Relaxed structures: Ba2ScTaO6

In Ba2ScTaO6, every Sc atom was replaced by Al, Ti or La. Each began in the structure of Ba2ScTaO6, and the atoms and the lattice relaxed within its symmetry.

Ba2AlTaO6 (Amm2), held on the lattice of Ba2ScTaO6, relaxed in PBE (VASP):
{"group": "Amm2", "cell": {"a": 8.392, "b": 5.878, "c": 5.89}, "sites": [["Al", "2b", 0.5, 0, 0.4891], ["Ba", "4c", 0.2751, 0, 0.9989], ["O", "4c", 0.2389, 0, 0.5111], ["O", "4d", 0, 0.2471, 0.2646], ["O", "4e", 0.5, 0.2434, 0.2657], ["Ta", "2a", 0, 0, 0.4882]]}
